Relaxed structures: PtAu2AgIn2

Hydrostatic pressure was applied to PtAu2AgIn2. The atoms and the lattice relaxed at each pressure.

PtAu2AgIn2 (R3m), unstable to distortion according to a learned potential, relaxed in HSE06:
{"group": "R3m", "cell": {"a": 4.149, "c": 25.872}, "sites": [["Ag", "3a", 0, 0, 0.113], ["Au", "3a", 0, 0, 0.0007], ["Au", "3a", 0, 0, 0.5005], ["In", "3a", 0, 0, 0.3848], ["In", "3a", 0, 0, 0.891], ["Pt", "3a", 0, 0, 0.61]]}

PtAu2AgIn2 (R3m), at 1.5 GPa, relaxed in r2SCAN:
{"group": "R3m", "cell": {"a": 4.141, "c": 25.371}, "sites": [["Ag", "3a", 0, 0, 0.8864], ["Au", "3a", 0, 0, 0.5], ["Au", "3a", 0, 0, 0.9991], ["In", "3a", 0, 0, 0.1102], ["In", "3a", 0, 0, 0.615], ["Pt", "3a", 0, 0, 0.3894]]}

PtAu2AgIn2 (R3m), at 1.5 GPa, relaxed in PBEsol:
{"group": "R3m", "cell": {"a": 4.12, "c": 25.053}, "sites": [["Ag", "3a", 0, 0, 0.8862], ["Au", "3a", 0, 0, 0.5], ["Au", "3a", 0, 0, 0.9994], ["In", "3a", 0, 0, 0.1109], ["In", "3a", 0, 0, 0.6151], ["Pt", "3a", 0, 0, 0.3884]]}

PtAu2AgIn2 (R3m), at 1.5 GPa, relaxed in HSE06:
{"group": "R3m", "cell": {"a": 4.123, "c": 25.78}, "sites": [["Ag", "3a", 0, 0, 0.113], ["Au", "3a", 0, 0, 0.0007], ["Au", "3a", 0, 0, 0.5004], ["In", "3a", 0, 0, 0.3849], ["In", "3a", 0, 0, 0.8907], ["Pt", "3a", 0, 0, 0.6102]]}

PtAu2AgIn2 (R3m), at 3 GPa, relaxed in r2SCAN:
{"group": "R3m", "cell": {"a": 4.115, "c": 25.33}, "sites": [["Ag", "3a", 0, 0, 0.8865], ["Au", "3a", 0, 0, 0.5], ["Au", "3a", 0, 0, 0.9991], ["In", "3a", 0, 0, 0.1103], ["In", "3a", 0, 0, 0.6149], ["Pt", "3a", 0, 0, 0.3893]]}

PtAu2AgIn2 (R3m), at 3 GPa, relaxed in PBEsol:
{"group": "R3m", "cell": {"a": 4.096, "c": 25.023}, "sites": [["Ag", "3a", 0, 0, 0.8863], ["Au", "3a", 0, 0, 0.5], ["Au", "3a", 0, 0, 0.9994], ["In", "3a", 0, 0, 0.111], ["In", "3a", 0, 0, 0.6149], ["Pt", "3a", 0, 0, 0.3883]]}

PtAu2AgIn2 (R3m), at 3 GPa, relaxed in HSE06:
{"group": "R3m", "cell": {"a": 4.097, "c": 25.718}, "sites": [["Ag", "3a", 0, 0, 0.887], ["Au", "3a", 0, 0, 0.4996], ["Au", "3a", 0, 0, 0.9993], ["In", "3a", 0, 0, 0.1095], ["In", "3a", 0, 0, 0.6149], ["Pt", "3a", 0, 0, 0.3897]]}

PtAu2AgIn2 (R3m), at 4.5 GPa, relaxed in r2SCAN:
{"group": "R3m", "cell": {"a": 4.092, "c": 25.296}, "sites": [["Ag", "3a", 0, 0, 0.1134], ["Au", "3a", 0, 0, 0.0009], ["Au", "3a", 0, 0, 0.5], ["In", "3a", 0, 0, 0.3853], ["In", "3a", 0, 0, 0.8896], ["Pt", "3a", 0, 0, 0.6108]]}

PtAu2AgIn2 (R3m), at 4.5 GPa, relaxed in PBEsol:
{"group": "R3m", "cell": {"a": 4.073, "c": 25.001}, "sites": [["Ag", "3a", 0, 0, 0.8864], ["Au", "3a", 0, 0, 0.5], ["Au", "3a", 0, 0, 0.9994], ["In", "3a", 0, 0, 0.1111], ["In", "3a", 0, 0, 0.6148], ["Pt", "3a", 0, 0, 0.3883]]}

PtAu2AgIn2 (R3m), at 4.5 GPa, relaxed in HSE06:
{"group": "R3m", "cell": {"a": 4.075, "c": 25.65}, "sites": [["Ag", "3a", 0, 0, 0.1129], ["Au", "3a", 0, 0, 0.0007], ["Au", "3a", 0, 0, 0.5004], ["In", "3a", 0, 0, 0.3852], ["In", "3a", 0, 0, 0.8903], ["Pt", "3a", 0, 0, 0.6105]]}

PtAu2AgIn2 (R3m), at 6 GPa, relaxed in r2SCAN:
{"group": "R3m", "cell": {"a": 4.07, "c": 25.259}, "sites": [["Ag", "3a", 0, 0, 0.8866], ["Au", "3a", 0, 0, 0.5], ["Au", "3a", 0, 0, 0.9991], ["In", "3a", 0, 0, 0.1106], ["In", "3a", 0, 0, 0.6145], ["Pt", "3a", 0, 0, 0.3891]]}

PtAu2AgIn2 (R3m), at 6 GPa, relaxed in PBEsol:
{"group": "R3m", "cell": {"a": 4.051, "c": 24.985}, "sites": [["Ag", "3a", 0, 0, 0.1135], ["Au", "3a", 0, 0, 0.0006], ["Au", "3a", 0, 0, 0.4999], ["In", "3a", 0, 0, 0.3854], ["In", "3a", 0, 0, 0.8889], ["Pt", "3a", 0, 0, 0.6117]]}

PtAu2AgIn2 (R3m), at 6 GPa, relaxed in HSE06:
{"group": "R3m", "cell": {"a": 4.051, "c": 25.622}, "sites": [["Ag", "3a", 0, 0, 0.1128], ["Au", "3a", 0, 0, 0.0007], ["Au", "3a", 0, 0, 0.5003], ["In", "3a", 0, 0, 0.3854], ["In", "3a", 0, 0, 0.8901], ["Pt", "3a", 0, 0, 0.6106]]}
